Relaxed structures: Pb2Sn4S3Se3

One point defect at a time was put into Pb2Sn4S3Se3: S vacancy (site 2 of 3); S-on-Sn antisite (site 4 of 4). The perfect cell has 36 atoms. Its lattice was held, and the atoms relaxed.

Pb2Sn4S3Se3 (P3m1), relaxed in PBEsol (VASP):
{"group": "P3m1", "cell": {"a": 4.165, "c": 20.44}, "sites": [["Pb", "1a", 0, 0, 0.5034], ["Pb", "1a", 0, 0, 0.9966], ["S", "1a", 0, 0, 0.7566], ["S", "1b", "1/3", "2/3", 0.0804], ["S", "1c", "2/3", "1/3", 0.9128], ["Se", "1a", 0, 0, 0.2433], ["Se", "1b", "1/3", "2/3", 0.594], ["Se", "1c", "2/3", "1/3", 0.4129], ["Sn", "1b", "1/3", "2/3", 0.3285], ["Sn", "1b", "1/3", "2/3", 0.8348], ["Sn", "1c", "2/3", "1/3", 0.1583], ["Sn", "1c", "2/3", "1/3", 0.6783]]}

A neutral S vacancy (site 2 of 3) in Pb2Sn4S3Se3 (P3m1), 36-atom cell, relaxed in PBEsol (VASP):
{"group": "P31m", "cell": {"a": 7.215, "c": 20.44}, "sites": [["Pb", "1a", 0, 0, 0.0058], ["Pb", "1a", 0, 0, 0.492], ["Pb", "2b", "1/3", "2/3", 0.0055], ["Pb", "2b", "1/3", "2/3", 0.4965], ["S", "2b", "1/3", "2/3", 0.2427], ["S", "3c", 0, 0.3494, 0.0914], ["S", "3c", 0, 0.6725, 0.921], ["Se", "1a", 0, 0, 0.7568], ["Se", "2b", "1/3", "2/3", 0.756], ["Se", "3c", 0, 0.3333, 0.5849], ["Se", "3c", 0, 0.6598, 0.4009], ["Sn", "3c", 0, 0.3177, 0.3179], ["Sn", "3c", 0, 0.3322, 0.8428], ["Sn", "3c", 0, 0.6641, 0.671], ["Sn", "3c", 0, 0.665, 0.1703]]}

A neutral S-on-Sn antisite (site 4 of 4) in Pb2Sn4S3Se3 (P3m1), 36-atom cell, relaxed in PBEsol (VASP):
36
Lattice="6.2481 3.6073 0 6.2481 -3.6073 0 0 0 -20.4401" pbc="T T T"
Pb 4.1 0.039 -20.349
Pb 12.402 0.026 -20.336
Pb 8.262 0.072 -20.338
S 6.227 -1.189 -18.701
S 1.988 -1.145 -18.633
S 10.314 -1.147 -18.633
Sn 8.29 -2.384 -17.061
Sn 6.204 1.243 -17.04
Sn 10.351 1.214 -17.04
S 4.12 0.024 -15.502
S 8.288 0.038 -15.499
S 12.441 0.014 -15.499
Sn 2.067 -1.185 -13.867
Sn 6.233 -1.201 -13.866
Sn 10.387 -1.206 -13.867
Se 8.295 -2.389 -12.232
Se 6.246 1.211 -12.196
Se 10.402 1.192 -12.196
Pb 6.249 -3.59 -10.282
Pb 4.212 -0.036 -10.312
Pb 8.309 -0.021 -10.28
Se 2.148 -1.199 -8.553
Se 4.189 2.335 -8.557
Se 6.209 -1.186 -8.523
Sn 10.33 1.046 -6.929
Sn 6.332 1.334 -6.921
Se 4.76 -0.359 -5.285
S 2.879 0.755 -5.12
Se 12.209 -0.133 -5.036
Se 8.302 0.313 -5.034
Sn 10.191 -1.032 -3.337
Sn 8.075 2.522 -3.342
Sn 6.3 -1.232 -3.041
S 4.165 -2.223 -1.705
S 6.092 1.118 -1.709
S 8.228 -2.345 -1.444
